Relaxed structures: SnC7

In SnC7, one Sn atom in 4 was replaced by Al or Sb. All runs used one cell of 32 atoms, in which the atoms and the lattice relaxed.

SnC7 (P-43m), relaxed in r2SCAN+D3(BJ) (VASP):
{"group": "P-43m", "cell": {"a": 4.013}, "sites": [["C", "3d", 0, 0, 0.5], ["C", "4e", 0.2199, 0.2199, 0.7801], ["Sn", "1b", 0.5, 0.5, 0.5]]}

SnC7 (P-43m), relaxed in LDA (CP2K):
{"group": "P-43m", "cell": {"a": 3.951}, "sites": [["C", "3d", 0, 0, 0.5], ["C", "4e", 0.2209, 0.2209, 0.7791], ["Sn", "1b", 0.5, 0.5, 0.5]]}

Al substituting for Sn in SnC7 (P-43m), 1 in 4, relaxed in r2SCAN (VASP):
{"group": "I-43m", "cell": {"a": 7.942}, "sites": [["Al", "2a", 0, 0, 0], ["C", "8c", 0.1324, 0.1324, 0.1324], ["C", "24g", 0.002, 0.2472, 0.7528], ["C", "24g", 0.1409, 0.3588, 0.3588], ["Sn", "6b", 0, 0, 0.5]]}

Al substituting for Sn in SnC7 (P-43m), 1 in 4, relaxed in PBE (GPAW):
{"group": "I-43m", "cell": {"a": 7.957}, "sites": [["Al", "2a", 0, 0, 0], ["C", "8c", 0.1331, 0.1331, 0.1331], ["C", "24g", 0.0021, 0.2473, 0.7527], ["C", "24g", 0.1412, 0.3586, 0.3586], ["Sn", "6b", 0, 0, 0.5]]}

Al substituting for Sn in SnC7 (P-43m), 1 in 4, relaxed in r2SCAN+D3(BJ) (VASP):
{"group": "I-43m", "cell": {"a": 7.932}, "sites": [["Al", "2a", 0, 0, 0], ["C", "8c", 0.1322, 0.1322, 0.1322], ["C", "24g", 0.0022, 0.2473, 0.7527], ["C", "24g", 0.1411, 0.3583, 0.3583], ["Sn", "6b", 0, 0, 0.5]]}

Al substituting for Sn in SnC7 (P-43m), 1 in 4, relaxed in LDA (CP2K):
{"group": "I-43m", "cell": {"a": 7.823}, "sites": [["Al", "2a", 0, 0, 0], ["C", "8c", 0.1334, 0.1334, 0.1334], ["C", "24g", 0.0021, 0.2473, 0.7527], ["C", "24g", 0.1407, 0.3592, 0.3592], ["Sn", "6b", 0, 0, 0.5]]}

Sb substituting for Sn in SnC7 (P-43m), 1 in 4, relaxed in r2SCAN (VASP):
{"group": "I-43m", "cell": {"a": 8.043}, "sites": [["C", "8c", 0.1393, 0.1393, 0.1393], ["C", "24g", 0.0065, 0.2503, 0.7497], ["C", "24g", 0.1401, 0.1401, 0.6408], ["Sb", "2a", 0, 0, 0], ["Sn", "6b", 0, 0, 0.5]]}

Sb substituting for Sn in SnC7 (P-43m), 1 in 4, relaxed in PBE (GPAW):
{"group": "I-43m", "cell": {"a": 8.051}, "sites": [["C", "8c", 0.1392, 0.1392, 0.1392], ["C", "24g", 0.0065, 0.2503, 0.7497], ["C", "24g", 0.1406, 0.1406, 0.641], ["Sb", "2a", 0, 0, 0], ["Sn", "6b", 0, 0, 0.5]]}

Sb substituting for Sn in SnC7 (P-43m), 1 in 4, relaxed in r2SCAN+D3(BJ) (VASP):
{"group": "I-43m", "cell": {"a": 8.033}, "sites": [["C", "8c", 0.1392, 0.1392, 0.1392], ["C", "24g", 0.0067, 0.2503, 0.7497], ["C", "24g", 0.1406, 0.1406, 0.641], ["Sb", "2a", 0, 0, 0], ["Sn", "6b", 0, 0, 0.5]]}
